Relaxed structures: ZrNbVN3

Biaxial strain was applied to ZrNbVN3 in the (001) plane. Positive strain is tensile. Indices refer to the conventional cell of the ordered crystal (Imm2). The atoms and the rest of the lattice relaxed, so that the only stress is the imposed one.

ZrNbVN3 (Imm2), -0.8% biaxial strain in the (001) plane, spin-polarized, relaxed in PBEsol (Quantum ESPRESSO):
{"group": "Imm2", "cell": {"a": 3.038, "b": 4.341, "c": 9.343}, "sites": [["N", "2a", 0, 0, 0.0088], ["N", "2a", 0, 0, 0.3272], ["N", "2a", 0, 0, 0.6676], ["Nb", "2b", 0, 0.5, 0.0064], ["V", "2b", 0, 0.5, 0.6563], ["Zr", "2b", 0, 0.5, 0.3336]]}

ZrNbVN3 (Imm2), -1.6% biaxial strain in the (001) plane, spin-polarized, relaxed in PBEsol (Quantum ESPRESSO):
{"group": "Imm2", "cell": {"a": 3.014, "b": 4.306, "c": 9.412}, "sites": [["N", "2a", 0, 0, 0.0084], ["N", "2a", 0, 0, 0.3274], ["N", "2a", 0, 0, 0.6685], ["Nb", "2b", 0, 0.5, 0.0075], ["V", "2b", 0, 0.5, 0.6546], ["Zr", "2b", 0, 0.5, 0.3337]]}

ZrNbVN3 (Imm2), -2.4% biaxial strain in the (001) plane, spin-polarized, relaxed in PBEsol (Quantum ESPRESSO):
{"group": "Imm2", "cell": {"a": 2.989, "b": 4.271, "c": 9.488}, "sites": [["N", "2a", 0, 0, 0.0079], ["N", "2a", 0, 0, 0.3276], ["N", "2a", 0, 0, 0.6693], ["Nb", "2b", 0, 0.5, 0.0087], ["V", "2b", 0, 0.5, 0.6526], ["Zr", "2b", 0, 0.5, 0.3339]]}

ZrNbVN3 (Imm2), -2.4% biaxial strain in the (001) plane, other dimensions held, spin-polarized, relaxed in PBEsol (Quantum ESPRESSO):
{"group": "Imm2", "cell": {"a": 2.989, "b": 4.271, "c": 9.266}, "sites": [["N", "2a", 0, 0, 0.0097], ["N", "2a", 0, 0, 0.3258], ["N", "2a", 0, 0, 0.6669], ["Nb", "2b", 0, 0.5, 0.0053], ["V", "2b", 0, 0.5, 0.6585], ["Zr", "2b", 0, 0.5, 0.3337]]}
